Relaxed structures: Co5SbO12

Shear strain was applied to Co5SbO12 between [010] and [001]. The strain is the decrease of the right angle between them, in hundredths of a radian. Indices refer to the conventional cell of the ordered crystal (C2/m). Only the atoms relaxed in the strained cells.

Co5SbO12 (C2/m), spin-polarized, relaxed in PBE+D3(BJ):
{"group": "C2/m", "cell": {"a": 4.988, "b": 8.639, "c": 8.996, "beta": 100.65}, "sites": [["Co", "2d", 0, 0.5, 0.5], ["Co", "4g", 0, 0.3333, 0], ["Co", "4h", 0, 0.1666, 0.5], ["O", "4i", 0.1321, 0, 0.397], ["O", "4i", 0.1846, 0.5, 0.1111], ["O", "8j", 0.1332, 0.3335, 0.3992], ["O", "8j", 0.2133, 0.1762, 0.1111], ["Sb", "2a", 0, 0, 0]]}

Co5SbO12 (C2/m), +0.75% shear strain between [010] and [001], spin-polarized, relaxed in PBE+D3(BJ):
{"group": "P-1", "cell": {"a": 4.985, "b": 4.988, "c": 8.996, "alpha": 79.35, "beta": 85.07, "gamma": 60.06}, "sites": [["Co", "1g", 0, 0.5, 0.5], ["Co", "2i", 0.3333, 0.8334, 0.5], ["Co", "2i", 0.3333, 0.3334, 0], ["O", "2i", 0.0015, 0.1313, 0.603], ["O", "2i", 0.0015, 0.3146, 0.1111], ["O", "2i", 0.3315, 0.201, 0.3992], ["O", "2i", 0.3347, 0.4658, 0.6008], ["O", "2i", 0.3509, 0.0378, 0.8889], ["O", "2i", 0.354, 0.6098, 0.1111], ["Sb", "1a", 0, 0, 0]]}

Co5SbO12 (C2/m), +1.5% shear strain between [010] and [001], spin-polarized, relaxed in PBE+D3(BJ):
{"group": "P-1", "cell": {"a": 4.982, "b": 4.988, "c": 8.996, "alpha": 79.35, "beta": 85.44, "gamma": 60.12}, "sites": [["Co", "1g", 0, 0.5, 0.5], ["Co", "2i", 0.3333, 0.3334, 0], ["Co", "2i", 0.3334, 0.8333, 0.5001], ["O", "2i", 0.003, 0.1306, 0.6029], ["O", "2i", 0.0031, 0.3138, 0.1111], ["O", "2i", 0.33, 0.2018, 0.3992], ["O", "2i", 0.3362, 0.465, 0.6008], ["O", "2i", 0.3494, 0.0386, 0.8888], ["O", "2i", 0.3555, 0.609, 0.1111], ["Sb", "1a", 0, 0, 0]]}

Co5SbO12 (C2/m), +2.25% shear strain between [010] and [001], spin-polarized, relaxed in PBE+D3(BJ):
{"group": "P-1", "cell": {"a": 4.979, "b": 4.988, "c": 8.996, "alpha": 79.35, "beta": 85.81, "gamma": 60.18}, "sites": [["Co", "1g", 0, 0.5, 0.5], ["Co", "2i", 0.3333, 0.3334, 0], ["Co", "2i", 0.3334, 0.8333, 0.5001], ["O", "2i", 0.0045, 0.1298, 0.6029], ["O", "2i", 0.0046, 0.3131, 0.1111], ["O", "2i", 0.3284, 0.2026, 0.3992], ["O", "2i", 0.3378, 0.4642, 0.6008], ["O", "2i", 0.3478, 0.0394, 0.8888], ["O", "2i", 0.357, 0.6083, 0.1111], ["Sb", "1a", 0, 0, 0]]}
